Crystal record: GaScInN3 (Cc)

GaScInN3 was built from GaAl2N3 (Imm2; itself made from AlN by substitution) by replacing Al by In, then replacing 50% of the In by Sc in an ordered pattern.

VASP relaxed the cell in HSE06, with PBE PAW potentials (N, Sc_sv, Ga_d, In_d), a 520 eV cutoff, Gaussian smearing of 0.02 eV, 25% exact exchange screened at 0.2 1/Å, and energies, forces and stresses corrected to twice the k-points along each axis by r2SCAN's change. A copy was also relaxed with r2SCAN (VASP) and the machine-learned potential PET-OMat-S.

Computing times, on virtual CPUs of a shared AMD EPYC server
Method | k-points | One run
HSE06 (VASP) | 3×3×3 | not given
r2SCAN (VASP) | 6×6×5 | not given
rSCAN (GPAW) | 6×6×5 | 14 min on 8 CPUs
B1WC (VASP) | 3×3×3 | not given
PET-OMat-S | n/a | under 1 s on 1 CPU
One run is the wall time to compute the 12-atom cell from scratch, at fixed geometry with those k-points, plus any analysis of its bands, orbitals and charges, which differs between methods. Semilocal runs correct the energies, forces and stresses of HSE06 (VASP) for a coarse k-mesh, and a single run's time leaves them out.

The HSE06 k-mesh is coarse, which can put its gap about 0.05 eV off.

The crystal is monoclinic (Cc). Its primitive cell in extended XYZ format, in Å:
12
Lattice="-1.6716 5.0803 2.4096 -1.6716 -5.0803 2.4096 3.3596 0 4.8306" pbc="T T T"
N -0.036 -3.45 3.709
N 1.73 1.578 6.096
N 0.009 0.035 8.311
N 0.001 -0.035 3.486
N 0.05 3.502 3.681
N 1.644 -1.63 6.124
Sc 0.016 -1.669 4.823
Sc -1.664 -3.411 2.408
In 1.686 3.413 7.234
In 0.006 1.667 4.819
Ga 0.005 -5.067 4.813
Ga 1.685 -0.014 7.228

Property | HSE06 | r2SCAN | PET-OMat-S
Band gap (eV) | 2.97 | 2.20 | n/a
Formation energy (eV/atom) | −0.738 | −0.843 | −0.670
Volume per atom (Å³) | 13.69 | 13.78 | 14.11
Bulk modulus (GPa) | n/a | n/a | 136
Harmonic-mean electron mass (m_e) | n/a | 0.317 | n/a

In HSE06 the gap is indirect.

At 0 K, PET-OMat-S finds no imaginary vibration at the zone centre. Its HSE06 energy of mixing from GaIn2N3 and GaSc2N3 in the Imm2 structure is −6 meV/atom.